Relaxed structures: Zr3SiO

The amount of Pb in Zr3SiO was varied, by putting it in place of one Zr atom (site 2 of 2) in cells of 30, 20 and 10 atoms. In each cell the atoms and the lattice relaxed.

Zr3SiO (Cmcm), relaxed in r2SCAN+rVV10:
{"group": "Cmcm", "cell": {"a": 3.5, "b": 11.016, "c": 8.495}, "sites": [["O", "4a", 0, 0, 0], ["Si", "4c", 0, 0.2555, 0.25], ["Zr", "4c", 0, 0.0588, 0.75], ["Zr", "8f", 0, 0.3623, 0.5548]]}

Zr3SiO (Cmcm), relaxed in HSE06:
{"group": "Cmcm", "cell": {"a": 3.485, "b": 11.054, "c": 8.47}, "sites": [["O", "4a", 0, 0, 0], ["Si", "4c", 0, 0.2567, 0.25], ["Zr", "4c", 0, 0.0584, 0.75], ["Zr", "8f", 0, 0.3614, 0.5552]]}

Zr3SiO (Cmcm), relaxed in HISS:
{"group": "Cmcm", "cell": {"a": 3.477, "b": 11.074, "c": 8.449}, "sites": [["O", "4a", 0, 0, 0], ["Si", "4c", 0, 0.2572, 0.25], ["Zr", "4c", 0, 0.0589, 0.75], ["Zr", "8f", 0, 0.3608, 0.5555]]}

Pb substituting for Zr (site 2 of 2) in Zr3SiO (Cmcm), 5.56% Pb, relaxed in r2SCAN:
30
Lattice="5.3704 5.5195 -0.015 -5.3704 5.5195 -0.015 0 -0.0238 8.4721" pbc="T T T"
O 1.79 5.561 -0.002
Pb -3.58 3.906 0.535
Zr 0.071 4.016 0.452
Zr 3.509 4.016 0.452
Zr -0.007 0.62 2.091
Si 1.79 2.64 2.109
Zr -1.783 6.139 2.076
Zr 1.79 6.24 2.121
Si -1.687 2.68 2.171
Si -0.103 8.2 2.156
Zr -3.58 3.978 3.788
Zr 0.032 3.98 3.771
Zr 3.548 3.98 3.771
O 1.79 5.501 4.19
O 0.015 11.003 4.248
O -1.805 5.483 4.263
Zr -3.58 6.987 4.676
Zr -0.077 7.005 4.661
Zr 3.657 7.005 4.661
Si 1.79 8.211 6.125
Zr 1.79 4.911 6.321
Si 0.047 2.814 6.368
Zr -1.786 4.801 6.395
Si -1.837 8.334 6.353
Zr -0.004 10.32 6.38
Zr -3.58 6.953 7.985
Zr 0.027 7.099 7.962
Zr 3.553 7.099 7.962
O -1.44 5.626 8.406
O 5.02 5.626 8.406

Pb substituting for Zr (site 2 of 2) in Zr3SiO (Cmcm), 5.56% Pb, relaxed in PBEsol:
30
Lattice="5.3289 5.4391 -0.0149 -5.3289 5.4391 -0.0149 0 -0.0234 8.4373" pbc="T T T"
O 1.776 5.483 -0.003
Zr 0.072 3.981 0.441
Zr 3.48 3.981 0.441
Pb -3.553 3.843 0.529
Zr -0.006 0.597 2.083
Si 1.776 2.618 2.101
Zr -1.771 6.036 2.068
Zr 1.776 6.142 2.113
Si -0.109 8.093 2.148
Si -1.667 2.654 2.163
Zr -3.553 3.933 3.775
Zr 0.032 3.939 3.766
Zr 3.521 3.939 3.766
O -1.797 5.402 4.24
O 1.776 5.425 4.174
O 0.021 10.841 4.225
Zr -0.067 6.885 4.637
Zr 3.62 6.885 4.637
Zr -3.553 6.87 4.653
Si 1.776 8.087 6.107
Si 0.045 2.758 6.342
Zr 1.776 4.85 6.297
Si -1.822 8.197 6.327
Zr 0 10.179 6.346
Zr -1.776 4.74 6.361
Zr 0.034 6.98 7.939
Zr 3.519 6.98 7.939
Zr -3.553 6.831 7.966
O -1.466 5.551 8.366
O 5.019 5.551 8.366

Pb substituting for Zr (site 2 of 2) in Zr3SiO (Cmcm), 5.56% Pb, relaxed in r2SCAN+rVV10:
30
Lattice="5.3542 5.5013 -0.0153 -5.3542 5.5013 -0.0153 0 -0.0243 8.4628" pbc="T T T"
O 1.785 5.544 -0.004
Zr 0.069 4.008 0.449
Zr 3.5 4.008 0.449
Pb -3.569 3.894 0.531
Zr -0.005 0.613 2.09
Si 1.785 2.637 2.106
Zr -1.78 6.114 2.075
Zr 1.785 6.215 2.118
Si -1.682 2.673 2.167
Si -0.103 8.174 2.152
Zr -3.569 3.966 3.783
Zr 0.03 3.969 3.77
Zr 3.539 3.969 3.77
O 1.785 5.484 4.186
O 0.016 10.964 4.242
O -1.801 5.463 4.258
Zr -3.569 6.963 4.669
Zr -0.074 6.978 4.653
Zr 3.644 6.978 4.653
Si 1.785 8.182 6.119
Zr 1.785 4.894 6.314
Si -1.831 8.302 6.346
Si 0.046 2.801 6.362
Zr -1.783 4.786 6.387
Zr -0.002 10.287 6.372
Zr -3.569 6.924 7.981
Zr 0.029 7.075 7.955
Zr 3.54 7.075 7.955
O -1.444 5.61 8.396
O 5.014 5.61 8.396

Pb substituting for Zr (site 2 of 2) in Zr3SiO (Cmcm), 5.56% Pb, relaxed in HSE06:
30
Lattice="5.3411 5.5135 -0.0154 -5.3411 5.5135 -0.0154 0 -0.0244 8.436" pbc="T T T"
O 1.78 5.552 -0.002
Zr 0.068 4.011 0.449
Zr 3.493 4.011 0.449
Pb -3.561 3.903 0.522
Zr -0.007 0.613 2.083
Si 1.78 2.633 2.095
Zr -1.774 6.126 2.067
Zr 1.78 6.226 2.11
Si -0.104 8.184 2.147
Si -1.677 2.67 2.162
Zr -3.561 3.97 3.773
Zr 0.033 3.971 3.754
Zr 3.528 3.971 3.754
O -1.792 5.476 4.248
O 1.78 5.497 4.173
O 0.012 10.989 4.233
Zr -0.078 7.003 4.64
Zr 3.639 7.003 4.64
Zr -3.561 6.982 4.653
Si 1.78 8.201 6.096
Si 0.048 2.815 6.342
Zr 1.78 4.91 6.294
Si -1.828 8.329 6.327
Zr -1.776 4.799 6.371
Zr -0.004 10.313 6.355
Zr 0.026 7.093 7.927
Zr 3.535 7.093 7.927
Zr -3.561 6.948 7.951
O -1.428 5.622 8.372
O 4.988 5.622 8.372

Pb substituting for Zr (site 2 of 2) in Zr3SiO (Cmcm), 5.56% Pb, relaxed in HISS:
30
Lattice="5.3299 5.5182 -0.0143 -5.3299 5.5182 -0.0143 0 -0.023 8.4175" pbc="T T T"
O 1.777 5.556 -0.003
Pb -3.553 3.904 0.526
Zr 0.067 4.003 0.451
Zr 3.487 4.003 0.451
Zr -0.006 0.618 2.076
Si 1.777 2.632 2.091
Zr -1.771 6.137 2.061
Zr 1.777 6.235 2.104
Si -0.1 8.189 2.143
Si -1.676 2.671 2.158
Zr 0.031 3.971 3.744
Zr 3.522 3.971 3.744
Zr -3.553 3.971 3.767
O -1.785 5.482 4.241
O 1.777 5.505 4.166
O 0.008 11 4.227
Zr -3.553 6.994 4.641
Zr -0.078 7.016 4.63
Zr 3.631 7.016 4.63
Si 1.777 8.214 6.084
Si 0.049 2.822 6.329
Zr 1.777 4.91 6.283
Si -1.825 8.34 6.314
Zr -0.004 10.319 6.347
Zr -1.773 4.8 6.361
Zr -3.553 6.96 7.934
Zr 0.025 7.108 7.907
Zr 3.529 7.108 7.907
O -1.411 5.626 8.357
O 4.964 5.626 8.357

Pb substituting for Zr (site 2 of 2) in Zr3SiO (Cmcm), 8.33% Pb, relaxed in r2SCAN:
20
Lattice="-1.8079 5.5296 -0.0193 7.2 -0.0102 -0.0002 -3.5998 0.0358 -8.4849" pbc="T T T"
Zr -0.022 4.087 -8.035
Pb -3.581 3.928 -7.941
Zr 0.017 0.677 -6.386
Zr 3.577 0.688 -6.379
Si -1.73 2.654 -6.302
Si 1.733 2.697 -6.307
Zr -0.001 4.01 -4.737
Zr 3.595 3.982 -4.65
O -1.814 5.501 -4.261
O 1.797 5.516 -4.226
Zr -1.831 1.495 -3.796
Zr 1.825 1.485 -3.824
Si 0.025 2.721 -2.305
Si 3.56 2.858 -2.12
Zr -1.794 4.872 -2.101
Zr 1.775 4.875 -2.1
Zr 1.802 1.477 -0.473
Zr 5.396 1.644 -0.506
O 3.887 0.179 -0.072
O 6.907 0.166 -0.036

Pb substituting for Zr (site 2 of 2) in Zr3SiO (Cmcm), 8.33% Pb, relaxed in PBEsol:
20
Lattice="-1.7942 5.4421 -0.0241 7.1523 -0.0077 0.0017 -3.5781 0.0409 -8.4497" pbc="T T T"
Zr -0.025 4.049 -8.018
Pb -3.556 3.867 -7.921
Zr 0.016 0.656 -6.361
Zr 3.55 0.674 -6.348
Si -1.714 2.634 -6.275
Si 1.712 2.677 -6.284
Zr -0.001 3.972 -4.7
Zr 3.564 3.944 -4.63
O -1.805 5.422 -4.249
O 1.79 5.433 -4.223
Zr 1.808 1.447 -3.814
Zr -1.808 1.454 -3.782
Si 0.028 2.677 -2.287
Si 3.534 2.795 -2.114
Zr -1.783 4.802 -2.102
Zr 1.767 4.815 -2.104
Zr 1.796 1.43 -0.455
Zr 5.362 1.615 -0.493
O 3.83 0.183 -0.073
O 6.889 0.164 -0.038

Pb substituting for Zr (site 2 of 2) in Zr3SiO (Cmcm), 8.33% Pb, relaxed in r2SCAN+rVV10:
20
Lattice="-1.8026 5.5083 -0.0186 7.1807 -0.0096 0.0001 -3.5904 0.0343 -8.4732" pbc="T T T"
Zr -0.022 4.072 -8.026
Pb -3.57 3.913 -7.933
Zr 0.016 0.671 -6.378
Zr 3.568 0.681 -6.37
Si -1.725 2.648 -6.294
Si 1.728 2.691 -6.3
Zr -0.001 3.997 -4.726
Zr 3.585 3.97 -4.643
O -1.809 5.48 -4.254
O 1.793 5.493 -4.221
Zr -1.826 1.486 -3.791
Zr 1.82 1.476 -3.821
Si 0.026 2.707 -2.299
Si 3.549 2.843 -2.118
Zr -1.788 4.852 -2.098
Zr 1.769 4.858 -2.096
Zr 1.797 1.467 -0.468
Zr 5.383 1.639 -0.504
O 3.87 0.18 -0.071
O 6.894 0.166 -0.036

Pb substituting for Zr (site 2 of 2) in Zr3SiO (Cmcm), 8.33% Pb, relaxed in HSE06:
20
Lattice="-1.7997 5.5165 -0.0141 7.1651 -0.0108 -0.0008 -3.5816 0.0284 -8.4513" pbc="T T T"
Zr -0.02 4.072 -8.001
Pb -3.562 3.908 -7.905
Zr 0.019 0.671 -6.363
Zr 3.56 0.677 -6.359
Si -1.72 2.642 -6.273
Si 1.726 2.685 -6.279
Zr 0.001 3.992 -4.716
Zr 3.577 3.968 -4.624
O -1.805 5.486 -4.239
O 1.789 5.501 -4.202
Zr -1.827 1.492 -3.782
Zr 1.817 1.48 -3.812
Si 0.025 2.707 -2.293
Si 3.542 2.852 -2.108
Zr -1.787 4.864 -2.088
Zr 1.766 4.866 -2.085
Zr 1.791 1.47 -0.468
Zr 5.371 1.635 -0.503
O 3.868 0.179 -0.073
O 6.872 0.161 -0.039

Pb substituting for Zr (site 2 of 2) in Zr3SiO (Cmcm), 8.33% Pb, relaxed in HISS:
20
Lattice="-1.7943 5.5247 -0.0108 7.1428 -0.0112 -0.001 -3.5702 0.0237 -8.4341" pbc="T T T"
Zr -0.02 4.065 -7.976
Pb -3.55 3.907 -7.883
Zr 0.017 0.672 -6.351
Zr 3.555 0.673 -6.348
Si -1.718 2.638 -6.26
Si 1.725 2.679 -6.264
Zr 0.001 3.986 -4.711
Zr 3.568 3.965 -4.613
O -1.795 5.489 -4.224
O 1.778 5.507 -4.186
Zr -1.825 1.499 -3.776
Zr 1.812 1.487 -3.803
Si 0.022 2.712 -2.291
Si 3.531 2.863 -2.104
Zr -1.779 4.867 -2.075
Zr 1.759 4.867 -2.072
Zr 1.782 1.479 -0.47
Zr 5.354 1.643 -0.506
O 3.866 0.181 -0.073
O 6.842 0.165 -0.039

Pb substituting for Zr (site 2 of 2) in Zr3SiO (Cmcm), 16.7% Pb, relaxed in r2SCAN:
10
Lattice="-3.6768 0 0 -1.8384 5.5437 -0.0943 0 0.1469 -8.4819" pbc="T T T"
Pb -3.677 4.101 -7.967
Zr -3.677 0.696 -6.403
Si -1.838 2.631 -6.24
Zr -3.677 4.01 -4.751
O -1.838 5.508 -4.249
Zr -1.838 1.454 -3.826
Si -3.677 2.824 -2.387
Zr -1.838 4.894 -2.102
Zr -1.838 1.621 -0.533
O -3.677 0.642 -0.181

Pb substituting for Zr (site 2 of 2) in Zr3SiO (Cmcm), 16.7% Pb, relaxed in PBEsol:
10
Lattice="-3.6491 0 0 -1.8246 5.4593 -0.0978 0 0.1507 -8.4476" pbc="T T T"
Pb -3.649 4.041 -7.944
Zr -3.649 0.676 -6.381
Si -1.825 2.615 -6.218
Zr -3.649 3.979 -4.716
O -1.825 5.436 -4.255
Zr -1.825 1.427 -3.814
Si -3.649 2.77 -2.361
Zr -1.825 4.831 -2.118
Zr -1.825 1.59 -0.518
O -3.649 0.609 -0.178

Pb substituting for Zr (site 2 of 2) in Zr3SiO (Cmcm), 16.7% Pb, relaxed in r2SCAN+rVV10:
10
Lattice="-3.6688 0 0 -1.8344 5.5199 -0.0903 0 0.1404 -8.4636" pbc="T T T"
Pb -3.669 4.083 -7.951
Zr -3.669 0.683 -6.388
Si -1.834 2.622 -6.23
Zr -3.669 3.993 -4.738
O -1.834 5.48 -4.235
Zr -1.834 1.442 -3.819
Si -3.669 2.805 -2.379
Zr -1.834 4.87 -2.089
Zr -1.834 1.616 -0.529
O -3.669 0.638 -0.178

Pb substituting for Zr (site 2 of 2) in Zr3SiO (Cmcm), 16.7% Pb, relaxed in HSE06:
10
Lattice="-3.6729 0 0 -1.8365 5.5193 -0.0774 0 0.1213 -8.4268" pbc="T T T"
Pb -3.673 4.058 -7.915
Zr -3.673 0.69 -6.359
Si -1.836 2.614 -6.193
Zr -3.673 3.978 -4.709
O -1.836 5.478 -4.201
Zr -1.836 1.439 -3.8
Si -3.673 2.789 -2.361
Zr -1.836 4.865 -2.069
Zr -1.836 1.592 -0.522
O -3.673 0.638 -0.178

Pb substituting for Zr (site 2 of 2) in Zr3SiO (Cmcm), 16.7% Pb, relaxed in HISS:
10
Lattice="-3.6674 0 0 -1.8337 5.5204 -0.0699 0 0.1104 -8.4037" pbc="T T T"
Pb -3.667 4.045 -7.882
Zr -3.667 0.686 -6.345
Si -1.834 2.607 -6.174
Zr -3.667 3.965 -4.697
O -1.834 5.47 -4.174
Zr -1.834 1.437 -3.791
Si -3.667 2.787 -2.359
Zr -1.834 4.857 -2.043
Zr -1.834 1.598 -0.523
O -3.667 0.646 -0.178
